Relaxed structures: HfMoGe

A uniaxial stress strained HfMoGe along [010]. Positive strain is tensile. The atoms and the rest of the lattice relaxed, so that the only stress is the imposed one.

HfMoGe (Pnma), relaxed in vdW-DF3-opt2 (Quantum ESPRESSO):
{"group": "Pnma", "cell": {"a": 6.954, "b": 3.51, "c": 8.295}, "sites": [["Ge", "4c", 0.2494, 0.75, 0.6385], ["Hf", "4c", 0.0499, 0.25, 0.8333], ["Mo", "4c", 0.1313, 0.25, 0.4378]]}

HfMoGe (Pnma), relaxed in HSE06 (our DFT code):
{"group": "Pnma", "cell": {"a": 6.974, "b": 3.527, "c": 8.292}, "sites": [["Ge", "4c", 0.248, 0.75, 0.6377], ["Hf", "4c", 0.05, 0.25, 0.8333], ["Mo", "4c", 0.131, 0.25, 0.4382]]}

HfMoGe (Pnma), relaxed in HISS (our DFT code):
{"group": "Pnma", "cell": {"a": 6.945, "b": 3.522, "c": 8.262}, "sites": [["Ge", "4c", 0.2481, 0.75, 0.6375], ["Hf", "4c", 0.0502, 0.25, 0.8335], ["Mo", "4c", 0.131, 0.25, 0.4386]]}

HfMoGe (Pnma), +0.5% uniaxial strain along [010], relaxed in r2SCAN (our DFT code):
{"group": "Pnma", "cell": {"a": 6.963, "b": 3.549, "c": 8.305}, "sites": [["Ge", "4c", 0.2485, 0.75, 0.6386], ["Hf", "4c", 0.0493, 0.25, 0.833], ["Mo", "4c", 0.1318, 0.25, 0.4386]]}

HfMoGe (Pnma), +0.5% uniaxial strain along [010], relaxed in PBEsol (our DFT code):
{"group": "Pnma", "cell": {"a": 6.931, "b": 3.516, "c": 8.26}, "sites": [["Ge", "4c", 0.2485, 0.75, 0.6389], ["Hf", "4c", 0.0489, 0.25, 0.8332], ["Mo", "4c", 0.1311, 0.25, 0.4383]]}

HfMoGe (Pnma), +0.5% uniaxial strain along [010], relaxed in r2SCAN+D3(BJ) (our DFT code):
{"group": "Pnma", "cell": {"a": 6.937, "b": 3.529, "c": 8.274}, "sites": [["Ge", "4c", 0.2486, 0.75, 0.6385], ["Hf", "4c", 0.0491, 0.25, 0.8331], ["Mo", "4c", 0.1318, 0.25, 0.4384]]}

HfMoGe (Pnma), +0.5% uniaxial strain along [010], relaxed in HSE06 (our DFT code):
{"group": "Pnma", "cell": {"a": 6.959, "b": 3.544, "c": 8.283}, "sites": [["Ge", "4c", 0.2479, 0.75, 0.6381], ["Hf", "4c", 0.0498, 0.25, 0.8333], ["Mo", "4c", 0.1312, 0.25, 0.4387]]}

HfMoGe (Pnma), +0.5% uniaxial strain along [010], relaxed in HISS (our DFT code):
{"group": "Pnma", "cell": {"a": 6.929, "b": 3.54, "c": 8.254}, "sites": [["Ge", "4c", 0.248, 0.75, 0.6379], ["Hf", "4c", 0.0501, 0.25, 0.8336], ["Mo", "4c", 0.1313, 0.25, 0.439]]}

HfMoGe (Pnma), +1% uniaxial strain along [010], relaxed in r2SCAN (our DFT code):
{"group": "Pnma", "cell": {"a": 6.948, "b": 3.566, "c": 8.295}, "sites": [["Ge", "4c", 0.2485, 0.75, 0.6389], ["Hf", "4c", 0.0491, 0.25, 0.833], ["Mo", "4c", 0.132, 0.25, 0.4391]]}

HfMoGe (Pnma), +1% uniaxial strain along [010], relaxed in PBEsol (our DFT code):
{"group": "Pnma", "cell": {"a": 6.916, "b": 3.533, "c": 8.25}, "sites": [["Ge", "4c", 0.2485, 0.75, 0.6391], ["Hf", "4c", 0.0487, 0.25, 0.8331], ["Mo", "4c", 0.1312, 0.25, 0.4387]]}

HfMoGe (Pnma), +1% uniaxial strain along [010], relaxed in r2SCAN+D3(BJ) (our DFT code):
{"group": "Pnma", "cell": {"a": 6.922, "b": 3.547, "c": 8.264}, "sites": [["Ge", "4c", 0.2486, 0.75, 0.6389], ["Hf", "4c", 0.0489, 0.25, 0.8331], ["Mo", "4c", 0.132, 0.25, 0.4389]]}

HfMoGe (Pnma), +1% uniaxial strain along [010], relaxed in HSE06 (our DFT code):
{"group": "Pnma", "cell": {"a": 6.944, "b": 3.562, "c": 8.273}, "sites": [["Ge", "4c", 0.2478, 0.75, 0.6384], ["Hf", "4c", 0.0496, 0.25, 0.8333], ["Mo", "4c", 0.1314, 0.25, 0.4392]]}

HfMoGe (Pnma), +1% uniaxial strain along [010], relaxed in HISS (our DFT code):
{"group": "Pnma", "cell": {"a": 6.912, "b": 3.557, "c": 8.245}, "sites": [["Ge", "4c", 0.2478, 0.75, 0.6382], ["Hf", "4c", 0.05, 0.25, 0.8336], ["Mo", "4c", 0.1316, 0.25, 0.4395]]}

HfMoGe (Pnma), +1.5% uniaxial strain along [010], relaxed in r2SCAN (our DFT code):
{"group": "Pnma", "cell": {"a": 6.933, "b": 3.584, "c": 8.285}, "sites": [["Ge", "4c", 0.2484, 0.75, 0.6393], ["Hf", "4c", 0.049, 0.25, 0.833], ["Mo", "4c", 0.1321, 0.25, 0.4396]]}

HfMoGe (Pnma), +1.5% uniaxial strain along [010], relaxed in PBEsol (our DFT code):
{"group": "Pnma", "cell": {"a": 6.901, "b": 3.551, "c": 8.239}, "sites": [["Ge", "4c", 0.2485, 0.75, 0.6395], ["Hf", "4c", 0.0486, 0.25, 0.8331], ["Mo", "4c", 0.1313, 0.25, 0.4392]]}

HfMoGe (Pnma), +1.5% uniaxial strain along [010], relaxed in vdW-DF3-opt2 (Quantum ESPRESSO):
{"group": "Pnma", "cell": {"a": 6.909, "b": 3.563, "c": 8.264}, "sites": [["Ge", "4c", 0.2495, 0.75, 0.6395], ["Hf", "4c", 0.0495, 0.25, 0.8332], ["Mo", "4c", 0.1316, 0.25, 0.4393]]}

HfMoGe (Pnma), +1.5% uniaxial strain along [010], relaxed in r2SCAN+D3(BJ) (our DFT code):
{"group": "Pnma", "cell": {"a": 6.907, "b": 3.564, "c": 8.254}, "sites": [["Ge", "4c", 0.2486, 0.75, 0.6392], ["Hf", "4c", 0.0488, 0.25, 0.8331], ["Mo", "4c", 0.1321, 0.25, 0.4394]]}

HfMoGe (Pnma), +1.5% uniaxial strain along [010], relaxed in HSE06 (our DFT code):
{"group": "Pnma", "cell": {"a": 6.928, "b": 3.579, "c": 8.264}, "sites": [["Ge", "4c", 0.2477, 0.75, 0.6387], ["Hf", "4c", 0.0495, 0.25, 0.8333], ["Mo", "4c", 0.1316, 0.25, 0.4397]]}

HfMoGe (Pnma), +1.5% uniaxial strain along [010], relaxed in HISS (our DFT code):
{"group": "Pnma", "cell": {"a": 6.897, "b": 3.575, "c": 8.237}, "sites": [["Ge", "4c", 0.2477, 0.75, 0.6385], ["Hf", "4c", 0.0499, 0.25, 0.8337], ["Mo", "4c", 0.1318, 0.25, 0.44]]}

HfMoGe (Pnma), +1.5% uniaxial strain along [010], other dimensions held, relaxed in r2SCAN (our DFT code):
{"group": "Pnma", "cell": {"a": 6.978, "b": 3.584, "c": 8.316}, "sites": [["Ge", "4c", 0.2484, 0.75, 0.6389], ["Hf", "4c", 0.0492, 0.25, 0.833], ["Mo", "4c", 0.1318, 0.25, 0.4393]]}

HfMoGe (Pnma), +1.5% uniaxial strain along [010], other dimensions held, relaxed in PBEsol (our DFT code):
{"group": "Pnma", "cell": {"a": 6.946, "b": 3.551, "c": 8.271}, "sites": [["Ge", "4c", 0.2484, 0.75, 0.6392], ["Hf", "4c", 0.0488, 0.25, 0.8331], ["Mo", "4c", 0.1311, 0.25, 0.439]]}

HfMoGe (Pnma), +1.5% uniaxial strain along [010], other dimensions held, relaxed in r2SCAN+D3(BJ) (our DFT code):
{"group": "Pnma", "cell": {"a": 6.952, "b": 3.564, "c": 8.283}, "sites": [["Ge", "4c", 0.2486, 0.75, 0.6389], ["Hf", "4c", 0.049, 0.25, 0.8331], ["Mo", "4c", 0.1318, 0.25, 0.4391]]}

HfMoGe (Pnma), +1.5% uniaxial strain along [010], other dimensions held, relaxed in HSE06 (our DFT code):
{"group": "Pnma", "cell": {"a": 6.975, "b": 3.579, "c": 8.292}, "sites": [["Ge", "4c", 0.2477, 0.75, 0.6384], ["Hf", "4c", 0.0498, 0.25, 0.8332], ["Mo", "4c", 0.1312, 0.25, 0.4394]]}

HfMoGe (Pnma), +1.5% uniaxial strain along [010], other dimensions held, relaxed in HISS (our DFT code):
{"group": "Pnma", "cell": {"a": 6.946, "b": 3.575, "c": 8.262}, "sites": [["Ge", "4c", 0.2478, 0.75, 0.6382], ["Hf", "4c", 0.0501, 0.25, 0.8336], ["Mo", "4c", 0.1313, 0.25, 0.4397]]}
